Relaxed structures: AuSn2Sb2

A uniaxial stress strained AuSn2Sb2 along [100]. Positive strain is tensile. Indices refer to the conventional cell of the ordered crystal (C222). The atoms and the rest of the lattice relaxed, so that the only stress is the imposed one.

AuSn2Sb2 (C222), unstable to distortion according to a learned potential, relaxed in PBEsol:
{"group": "C222", "cell": {"a": 6.43, "b": 12.084, "c": 6.543}, "sites": [["Au", "2a", 0, 0, 0], ["Au", "2c", 0, 0.5, 0.5], ["Sb", "8l", 0.1653, 0.3673, 0.1678], ["Sn", "8l", 0.1644, 0.1326, 0.6669]]}

AuSn2Sb2 (C222), -0.75% uniaxial strain along [100], relaxed in r2SCAN:
{"group": "C222", "cell": {"a": 6.362, "b": 12.428, "c": 6.672}, "sites": [["Au", "2a", 0, 0, 0], ["Au", "2c", 0, 0.5, 0.5], ["Sb", "8l", 0.1818, 0.3633, 0.1516], ["Sn", "8l", 0.1765, 0.1329, 0.653]]}

AuSn2Sb2 (C222), -0.75% uniaxial strain along [100], relaxed in PBEsol:
{"group": "C222", "cell": {"a": 6.381, "b": 12.132, "c": 6.559}, "sites": [["Au", "2a", 0, 0, 0], ["Au", "2c", 0, 0.5, 0.5], ["Sb", "8l", 0.1661, 0.3672, 0.1674], ["Sn", "8l", 0.1651, 0.1327, 0.6666]]}

AuSn2Sb2 (C222), -1.5% uniaxial strain along [100], relaxed in r2SCAN:
{"group": "C222", "cell": {"a": 6.314, "b": 12.456, "c": 6.69}, "sites": [["Au", "2a", 0, 0, 0], ["Au", "2c", 0, 0.5, 0.5], ["Sb", "8l", 0.1816, 0.3632, 0.1526], ["Sn", "8l", 0.1763, 0.1332, 0.6538]]}

AuSn2Sb2 (C222), -1.5% uniaxial strain along [100], relaxed in PBEsol:
{"group": "C222", "cell": {"a": 6.333, "b": 12.182, "c": 6.574}, "sites": [["Au", "2a", 0, 0, 0], ["Au", "2c", 0, 0.5, 0.5], ["Sb", "8l", 0.167, 0.3671, 0.1669], ["Sn", "8l", 0.1659, 0.1328, 0.6663]]}

AuSn2Sb2 (C222), -2.25% uniaxial strain along [100], relaxed in r2SCAN:
{"group": "C222", "cell": {"a": 6.266, "b": 12.498, "c": 6.707}, "sites": [["Au", "2a", 0, 0, 0], ["Au", "2c", 0, 0.5, 0.5], ["Sb", "8l", 0.1815, 0.3631, 0.1537], ["Sn", "8l", 0.1763, 0.1334, 0.6548]]}

AuSn2Sb2 (C222), -2.25% uniaxial strain along [100], relaxed in PBEsol:
{"group": "C222", "cell": {"a": 6.285, "b": 12.239, "c": 6.589}, "sites": [["Au", "2a", 0, 0, 0], ["Au", "2c", 0, 0.5, 0.5], ["Sb", "8l", 0.1686, 0.3669, 0.1659], ["Sn", "8l", 0.1671, 0.1329, 0.6657]]}

AuSn2Sb2 (C222), -2.25% uniaxial strain along [100], other dimensions held, relaxed in r2SCAN:
{"group": "C222", "cell": {"a": 6.266, "b": 12.392, "c": 6.656}, "sites": [["Au", "2a", 0, 0, 0], ["Au", "2c", 0, 0.5, 0.5], ["Sb", "8l", 0.18, 0.3634, 0.155], ["Sn", "8l", 0.1749, 0.1337, 0.6553]]}

AuSn2Sb2 (C222), -2.25% uniaxial strain along [100], other dimensions held, relaxed in PBEsol:
{"group": "C222", "cell": {"a": 6.285, "b": 12.084, "c": 6.543}, "sites": [["Au", "2a", 0, 0, 0], ["Au", "2c", 0, 0.5, 0.5], ["Sb", "8l", 0.1658, 0.3666, 0.1669], ["Sn", "8l", 0.1647, 0.1333, 0.6662]]}
